Crystal record: CeAuSi (P63mc)

This crystal was modelled from CeAuGe (P63mc) by replacing Ge by Si.

PBEsol: plane-wave DFT (VASP), gave the structure
r2SCAN+SOC: meta-GGA DFT (VASP), at the PBEsol geometry
MACE-MPA-0: machine-learned potential, relaxed for itself
TM: meta-GGA DFT (VASP), at the PBEsol geometry

Computing times, on virtual CPUs of a shared AMD EPYC server
Method | k-points | One run
PBEsol (VASP) | 10×10×5 | not given
r2SCAN (GPAW) | 10×10×5 | 4.5 min on 8 CPUs
r2SCAN+SOC (VASP) | 10×10×5 | not given
TM (VASP) | 10×10×5 | not given
MACE-MPA-0 | n/a | under 1 s on 1 CPU
One run is the wall time to compute the 6-atom cell from scratch, at fixed geometry with those k-points, plus any analysis of its bands, orbitals and charges, which differs between methods.

The relaxed crystal lies within 0.1 Å of the higher symmetry P63/mmc. In a test of crystals so near a higher symmetry, about one in twenty had stopped over 1 meV per atom short of its minimum. TM is Tao and Mo's meta-GGA, which comes from an expansion of the density matrix. The density of states is a broadened average over interpolated bands, and can be 20% or more from the value at the Fermi level itself. The spins were started parallel, and another order may lie lower.

The crystal is hexagonal (P63mc). Its primitive cell in JSON:
{"lattice_angstrom": [[4.2659, 0.0, 0.0], [-2.1329, 3.6944, 0.0], [0.0, 0.0, 8.0566]], "species": ["Si", "Si", "Ce", "Ce", "Au", "Au"], "fractional": [[0.3333, 0.6667, 0.755], [0.6667, 0.3333, 0.255], [0.0, 0.0, 0.003], [0.0, 0.0, 0.503], [0.3333, 0.6667, 0.2515], [0.6667, 0.3333, 0.7515]]}

Property | Method and value
Formation energy (eV/atom) | PBEsol gives −0.739, MACE-MPA-0 gives −0.744
Spin moment per atom (μB) | PBEsol gives 0.28, r2SCAN+SOC gives 0.33, TM gives 0.34
Volume per atom (Å³) | PBEsol gives 21.16, MACE-MPA-0 gives 21.97
Bulk modulus (GPa) | MACE-MPA-0 gives 73
Density of states within 0.4 eV of E_F (states/eV per atom) | PBEsol gives 3.03, r2SCAN+SOC gives 1.49, TM gives 1.53

It has no band gap in PBEsol, and the states at the Fermi level are mainly Ce f.

At 0 K, MACE-MPA-0 finds no imaginary vibration in a supercell of 24 atoms.